Relaxed structures: Cu2ZnO4

One point defect at a time was put into Cu2ZnO4: Cu-on-Zn antisite; Zn-on-Cu antisite. The perfect cell has 28 atoms. Its lattice was held, and the atoms relaxed.

Cu2ZnO4 (C2/c), relaxed in r2SCAN (VASP):
{"group": "C2/c", "cell": {"a": 7.563, "b": 9.501, "c": 5.348, "beta": 135.0}, "sites": [["Cu", "4a", 0, 0, 0], ["Cu", "4d", 0.25, 0.25, 0.5], ["O", "8f", 0.1653, 0.1679, 0.1178], ["O", "8f", 0.2026, 0.4179, 0.2872], ["Zn", "4e", 0, 0.3746, 0.75]]}

Cu2ZnO4 (started in C2/c), relaxed in PBEsol (VASP) (doubtful: it relaxed to a cell whose proportions differ from the given one's by over 8%):
{"group": "I4_1/a", "origin": 2, "cell": {"a": 5.34, "c": 9.464}, "sites": [["Cu", "8c", 0, 0, 0], ["O", "16f", 0.1654, 0.4511, 0.8314], ["Zn", "4b", 0, 0.25, 0.625]]}

A neutral Cu-on-Zn antisite in Cu2ZnO4 (C2/c), 28-atom cell, spin-polarized, relaxed in r2SCAN (VASP):
{"group": "C2", "cell": {"a": 7.563, "b": 9.501, "c": 7.563, "beta": 90.0}, "sites": [["Cu", "2a", 0, 0.9776, 0], ["Cu", "4c", 0.1247, 0.1268, 0.627], ["Cu", "4c", 0.1249, 0.8765, 0.3763], ["Cu", "4c", 0.1272, 0.3792, 0.8757], ["Cu", "4c", 0.1288, 0.6281, 0.1236], ["O", "4c", 0.017, 0.2945, 0.6868], ["O", "4c", 0.0195, 0.7941, 0.1844], ["O", "4c", 0.0626, 0.545, 0.7683], ["O", "4c", 0.065, 0.0427, 0.2651], ["O", "4c", 0.186, 0.2142, 0.9844], ["O", "4c", 0.1863, 0.7094, 0.482], ["O", "4c", 0.2311, 0.96, 0.5655], ["O", "4c", 0.2437, 0.4636, 0.0602], ["Zn", "2b", 0, 0.4874, 0.5], ["Zn", "4c", 0.2496, 0.7334, 0.7493]]}

A neutral Cu-on-Zn antisite in Cu2ZnO4 (C2/c), 28-atom cell, spin-polarized, relaxed in PBEsol (VASP) (doubtful: it relaxed to a cell whose proportions differ from the given one's by over 8%):
{"group": "C2", "cell": {"a": 7.551, "b": 9.464, "c": 7.551, "beta": 90.0}, "sites": [["Cu", "2a", 0, 0.975, 0], ["Cu", "4c", 0.1244, 0.127, 0.6275], ["Cu", "4c", 0.1248, 0.8768, 0.376], ["Cu", "4c", 0.1268, 0.3793, 0.8756], ["Cu", "4c", 0.129, 0.6281, 0.1228], ["O", "4c", 0.0153, 0.2952, 0.6863], ["O", "4c", 0.0189, 0.7951, 0.1828], ["O", "4c", 0.0629, 0.546, 0.7673], ["O", "4c", 0.0647, 0.0428, 0.2625], ["O", "4c", 0.1843, 0.2134, 0.9852], ["O", "4c", 0.1857, 0.7087, 0.4825], ["O", "4c", 0.2314, 0.9595, 0.5661], ["O", "4c", 0.2452, 0.4629, 0.0602], ["Zn", "2b", 0, 0.4893, 0.5], ["Zn", "4c", 0.2496, 0.7331, 0.7492]]}

A neutral Zn-on-Cu antisite in Cu2ZnO4 (C2/c), 28-atom cell, spin-polarized, relaxed in r2SCAN (VASP):
28
Lattice="-2.6739 2.6739 4.7505 2.6739 -2.6739 4.7505 5.3477 5.3477 0" pbc="T T T"
Zn 5.354 5.328 0.056
Cu 2.685 1.36 1.188
Cu 2.674 4.011 1.188
O 1.042 -0.916 1.88
O 4.263 6.231 1.967
Zn 5.355 2.668 2.427
O 1.817 1.657 2.774
O 3.552 3.759 2.784
Zn 1.337 0 3.563
Cu 4.012 0.007 3.566
Cu 1.337 5.348 3.563
Cu 4.009 5.341 3.559
O -0.808 1.567 4.305
O 4.47 1.589 4.342
O 0.876 3.76 4.34
O 6.205 3.69 4.352
Zn 2.666 2.68 4.699
O 3.759 -0.883 5.159
O 1.632 0.916 5.246
O 3.755 4.451 5.151
O 1.585 6.218 5.158
Cu 0 1.337 5.938
Cu 5.336 3.987 5.938
O 3.763 1.804 6.718
O 1.593 3.57 6.726
Zn 2.668 0.02 7.07
O 4.472 4.262 7.537
O 0.808 1.107 7.571

A neutral Zn-on-Cu antisite in Cu2ZnO4 (C2/c), 28-atom cell, spin-polarized, relaxed in PBEsol (VASP) (doubtful: it relaxed to a cell whose proportions differ from the given one's by over 8%):
28
Lattice="-2.6698 2.6698 4.732 2.6698 -2.6698 4.732 5.3397 5.3397 0" pbc="T T T"
Zn 5.348 5.312 0.06
Cu 2.68 1.362 1.183
Cu 2.67 4.005 1.183
O 1.03 -0.92 1.862
O 4.266 6.224 1.954
Zn 5.351 2.664 2.414
O 1.811 1.669 2.768
O 3.547 3.747 2.78
Zn 1.335 0 3.549
Cu 1.335 5.34 3.549
Cu 4.006 5.332 3.546
Cu 4.004 0.007 3.552
O -0.805 1.573 4.281
O 4.463 1.593 4.318
O 0.871 3.747 4.315
O 6.199 3.671 4.33
Zn 2.658 2.676 4.684
O 3.744 -0.884 5.143
O 3.743 4.441 5.137
O 1.589 6.203 5.147
O 1.64 0.92 5.236
Cu 0 1.335 5.915
Cu 5.33 3.978 5.915
O 3.751 1.806 6.683
O 1.597 3.569 6.693
Zn 2.661 0.028 7.038
O 0.805 1.097 7.549
O 4.468 4.262 7.515
